Relaxed structures: ZrSnS2Se2

The amount of Al in a sheet of strained ZrSnS2Se2 was varied, by putting it in place of one Sn atom in cells of 36 and 24 atoms. In each cell the atoms relaxed at a fixed lattice.

A sheet of ZrSnS2Se2, under -0.5% of biaxial strain in its plane, relaxed in PBEsol (VASP):
6
Lattice="3.6552 0 0 0 6.4968 0 0 0 16.2386" pbc="T T F"
Se 1.828 1.029 6.522
S 0 4.286 6.642
Zr 1.828 3.296 8.026
Sn 0 0.031 8.2
S 1.828 5.372 9.574
Se 0 2.228 9.741

A sheet of ZrSnS2Se2, under -0.5% of biaxial strain in its plane, relaxed in r2SCAN (VASP):
6
Lattice="3.6552 0 0 0 6.4968 0 0 0 16.2386" pbc="T T F"
Se 1.828 1.033 6.504
S 0 4.287 6.659
Zr 1.828 3.287 8.079
Sn 0 0.017 8.15
S 1.828 5.425 9.564
Se 0 2.192 9.748

A sheet of ZrSnS2Se2, under -0.5% of biaxial strain in its plane, relaxed in LDA (CP2K):
6
Lattice="3.6552 0 0 0 6.4968 0 0 0 16.2386" pbc="T T F"
Se 1.828 0.997 6.566
S 0 4.267 6.636
Zr 1.828 3.303 7.979
Sn 0 0.07 8.252
S 1.828 5.351 9.553
Se 0 2.254 9.718

Al substituting for Sn in a sheet of ZrSnS2Se2, under -0.5% of biaxial strain in its plane, 16.7% Al, relaxed in PBEsol (VASP):
36
Lattice="10.9657 6.4968 0 -10.9657 6.4968 0 0 0 16.2386" pbc="T T F"
Se -5.502 7.498 6.544
Se 5.502 7.498 6.544
S -3.629 4.254 6.635
S 3.629 4.254 6.635
Se -9.236 7.453 6.561
Se -1.814 7.549 6.556
Se 1.814 7.549 6.556
Se 9.236 7.453 6.561
S -3.644 10.737 6.615
S 3.644 10.737 6.615
S 0 4.285 6.66
S 0 10.837 6.673
Zr -1.795 3.22 8.021
Zr 1.795 3.22 8.021
Zr -5.477 3.326 7.989
Zr 5.477 3.326 7.989
Zr -1.822 9.881 8.066
Zr 1.822 9.881 8.066
Al 0 12.939 8.142
Sn -3.645 6.539 8.207
Sn 0 6.522 8.217
Sn 3.645 6.539 8.207
Sn -7.368 6.572 8.222
Sn 7.368 6.572 8.222
S -5.514 5.392 9.55
S 5.514 5.392 9.55
S -1.72 11.962 9.527
S 1.72 11.962 9.527
S -1.841 5.358 9.558
S 1.841 5.358 9.558
Se 0 2.11 9.67
Se -3.664 8.735 9.742
Se 0 8.718 9.75
Se 3.664 8.735 9.742
Se -3.666 2.257 9.764
Se 3.666 2.257 9.764

Al substituting for Sn in a sheet of ZrSnS2Se2, under -0.5% of biaxial strain in its plane, 16.7% Al, relaxed in r2SCAN (VASP):
36
Lattice="10.9657 6.4968 0 -10.9657 6.4968 0 0 0 16.2386" pbc="T T F"
Se -5.5 7.518 6.524
Se 5.5 7.518 6.524
Se -1.819 7.553 6.533
Se 1.819 7.553 6.533
S -3.639 4.271 6.65
S 3.639 4.271 6.65
Se -9.235 7.473 6.554
Se 9.235 7.473 6.554
S -3.649 10.765 6.634
S 3.649 10.765 6.634
S 0 4.291 6.66
S 0 10.851 6.684
Zr -5.481 3.318 8.043
Zr 5.481 3.318 8.043
Zr -1.799 3.223 8.057
Zr 1.799 3.223 8.057
Zr -1.816 9.876 8.093
Zr 1.816 9.876 8.093
Al 0 12.938 8.138
Sn -7.365 6.54 8.171
Sn -3.647 6.516 8.163
Sn 0 6.507 8.172
Sn 3.647 6.516 8.163
Sn 7.365 6.54 8.171
S -9.235 5.483 9.522
S 9.235 5.483 9.522
S -5.512 5.427 9.552
S -1.836 5.395 9.555
S 1.836 5.395 9.555
S 5.512 5.427 9.552
Se 0 2.096 9.688
Se -3.655 8.693 9.747
Se 3.655 8.693 9.747
Se -3.663 2.209 9.768
Se 3.663 2.209 9.768
Se 0 8.683 9.752

Al substituting for Sn in a sheet of ZrSnS2Se2, under -0.5% of biaxial strain in its plane, 16.7% Al, relaxed in LDA (CP2K):
36
Lattice="10.9657 6.4968 0 -10.9657 6.4968 0 0 0 16.2386" pbc="T T F"
S -3.628 4.228 6.622
S 3.628 4.228 6.622
S 0 4.268 6.645
Se -9.2 7.427 6.607
Se 9.2 7.427 6.607
Se -5.531 7.459 6.608
Se -1.805 7.517 6.594
Se 1.805 7.517 6.594
Se 5.531 7.459 6.608
S -3.641 10.643 6.572
S 3.641 10.643 6.572
S 0 10.842 6.678
Zr -5.479 3.342 7.936
Zr 5.479 3.342 7.936
Zr -1.789 3.231 7.972
Zr 1.789 3.231 7.972
Zr -1.831 9.873 8.017
Zr 1.831 9.873 8.017
Al 0 12.948 8.145
Sn -3.65 6.597 8.259
Sn 0 6.558 8.267
Sn 3.65 6.597 8.259
Sn -7.371 6.651 8.332
Sn 7.371 6.651 8.332
S -1.853 5.345 9.53
S 1.853 5.345 9.53
S -5.511 5.366 9.53
S 5.511 5.366 9.53
S -1.722 11.935 9.499
S 1.722 11.935 9.499
Se 0 2.128 9.626
Se 0 8.738 9.724
Se -3.671 8.773 9.729
Se 3.671 8.773 9.729
Se -3.66 2.311 9.764
Se 3.66 2.311 9.764

Al substituting for Sn in a sheet of ZrSnS2Se2, under -0.5% of biaxial strain in its plane, 25% Al, relaxed in PBEsol (VASP):
24
Lattice="7.3105 6.4968 0 -7.3105 6.4968 0 0 0 16.2386" pbc="T T F"
S -3.635 4.236 6.639
S 3.635 4.236 6.639
Se -5.581 7.464 6.558
Se 5.581 7.464 6.558
Se -1.818 7.552 6.556
Se 1.818 7.552 6.556
S 0 4.274 6.666
S 0 10.84 6.663
Zr -1.801 3.224 8.037
Zr 1.801 3.224 8.037
Zr -1.831 9.893 8.059
Zr 1.831 9.893 8.059
Al 0 12.931 8.127
Sn -3.689 6.545 8.183
Sn 0 6.528 8.219
Sn 3.689 6.545 8.183
S -1.861 5.377 9.545
S 1.861 5.377 9.545
S -5.59 5.477 9.515
S 5.59 5.477 9.515
Se 0 2.117 9.684
Se 0 8.731 9.745
Se -3.644 8.731 9.765
Se 3.644 8.731 9.765

Al substituting for Sn in a sheet of ZrSnS2Se2, under -0.5% of biaxial strain in its plane, 25% Al, relaxed in r2SCAN (VASP):
24
Lattice="7.3105 6.4968 0 -7.3105 6.4968 0 0 0 16.2386" pbc="T T F"
Se -1.827 7.554 6.537
Se 1.827 7.554 6.537
S -3.641 4.258 6.643
S 3.641 4.258 6.643
Se -5.577 7.476 6.556
Se 5.577 7.476 6.556
S 0 4.284 6.661
S 0 10.851 6.675
Zr -1.806 3.23 8.06
Zr 1.806 3.23 8.06
Zr -1.824 9.886 8.084
Zr 1.824 9.886 8.084
Al 0 12.937 8.135
Sn -3.686 6.525 8.156
Sn 0 6.512 8.176
Sn 3.686 6.525 8.156
S -1.851 5.404 9.545
S 1.851 5.404 9.545
S -5.579 5.489 9.516
S 5.579 5.489 9.516
Se 0 2.101 9.695
Se 0 8.693 9.748
Se -3.645 8.698 9.767
Se 3.645 8.698 9.767

Al substituting for Sn in a sheet of ZrSnS2Se2, under -0.5% of biaxial strain in its plane, 25% Al, relaxed in LDA (CP2K):
24
Lattice="7.3105 6.4968 0 -7.3105 6.4968 0 0 0 16.2386" pbc="T T F"
S -3.638 4.197 6.633
S 3.638 4.197 6.633
Se -5.562 7.44 6.588
Se 5.562 7.44 6.588
Se -1.814 7.527 6.602
Se 1.814 7.527 6.602
S 0 4.253 6.657
S 0 10.827 6.671
Zr -1.794 3.234 7.993
Zr 1.794 3.234 7.993
Zr -1.839 9.892 8.027
Zr 1.839 9.892 8.027
Al 0 12.943 8.138
Sn -3.693 6.596 8.238
Sn 3.693 6.596 8.238
Sn 0 6.582 8.279
S -1.863 5.362 9.519
S 1.863 5.362 9.519
S -5.588 5.459 9.492
S 5.588 5.459 9.492
Se 0 2.124 9.643
Se 0 8.761 9.741
Se -3.657 8.757 9.753
Se 3.657 8.757 9.753
